Hexagonal LaRhGe from first principles

LaRhGe was built from LaNiGe (P-6m2) by replacing Ni by Rh.

Our DFT code relaxed the cell in r2SCAN, with our DFT code's soft PAW datasets, plane waves to 500 eV, Gaussian smearing of 0.1 eV. A copy was also relaxed with the hybrid HSE06 (our DFT code).

Computing times, on virtual CPUs of a shared AMD EPYC server
Method | k-points | One run
r2SCAN (our DFT code) | 10×10×9 | 26 s on 1 CPU
r2SCAN (our DFT code, second run) | 10×10×9 | 17 s on 1 CPU
HSE06 (our DFT code) | 8×8×7 | 47 s on 2 CPUs
HISS+SOC (our DFT code) | 8×8×7 | 1.9 min on 8 CPUs
RPA@r2SCAN (VASP) | n/a | not given
PBEsol+DMFT (w2dynamics) | 14×16×16 | not given
One run is the wall time to compute the 3-atom cell from scratch, at fixed geometry with those k-points, plus any analysis of its bands, orbitals and charges, which differs between methods. The RPA's time for a cell covers about twenty starts of its program, on the primitive cell and several k-meshes, which count as one run. DMFT's k-points and times are for primitive cells, which can have fewer atoms, and one run covers its bands and all the iterations of its loop.

The plasma energy is the unscreened one, from the bands' slopes on the Fermi surface, which was sampled on a fine grid of its own, and not on the k-mesh. It is not the plasmon's energy, which is shifted by transitions between bands. Among metals that have been measured, Drude fits to optical data mostly come within 10% of such values for simple and noble metals. They are up to about 40% lower for transition metals and their compounds, and lower still for strongly correlated ones. The mean over directions is a root mean square. The product ρλ of resistivity and mean free path follows from the Fermi surface alone, which was sampled on a fine grid of its own, and not on the k-mesh. It assumes one mean free path λ for all electrons, and gives neither ρ nor λ by itself. The smaller it is, the less resistivity a thin film's or wire's surfaces add. As a guide to real films it is rough: among metals that have been measured, fits to resistivity against thickness match it for some, and are larger for most, at times tenfold. The mean over directions is a harmonic one. HSE06 tends to make a metal's bands too wide and its moments too large, so a GGA is often nearer to measurement.

Property | r2SCAN | HSE06
Formation energy (eV/atom) | −0.920 | −0.978
Volume per atom (Å³) | 22.47 | 22.10
Drude plasma energy (mean over directions), in eV | 4.33 | n/a
Resistivity times mean free path, ρλ (mean over directions), in 10⁻¹⁶ Ω m² | 12.1 | n/a

It has no band gap in r2SCAN, and the states at the Fermi level are mainly Ge p, Rh d and La d. It has none in HSE06 or HISS+SOC either. Dynamical mean-field theory (PBEsol+DMFT in w2dynamics; U = 4.5 eV and J = 0.67 eV on Rh d; no 4f states) describes the paramagnet at 600 K. Such results depend on U and J. The paramagnet is a Fermi liquid. It has a mass enhancement of 1.1 and no large unscreened d moment.

At 0 K, PBEsol in our DFT code finds an imaginary vibration in a supercell of 144 atoms, which may only come from too few k-points, though HSE06 finds no imaginary vibration at the zone centre. The RPA's numerical error is about 5 meV per atom in a crystal with a clear gap and 15 in one without, or at times three times that, so it doesn't resolve smaller differences. In RPA@r2SCAN (VASP), at the r2SCAN geometry, this crystal's formation energy from the elements is −0.792 eV/atom.

Hexagonal, P-6m2 (No. 187), with a = 4.274 Å, c = 4.260 Å
Rh 1d (1/3, 2/3, 1/2)
Ge 1f (2/3, 1/3, 1/2)
La 1a (0, 0, 0)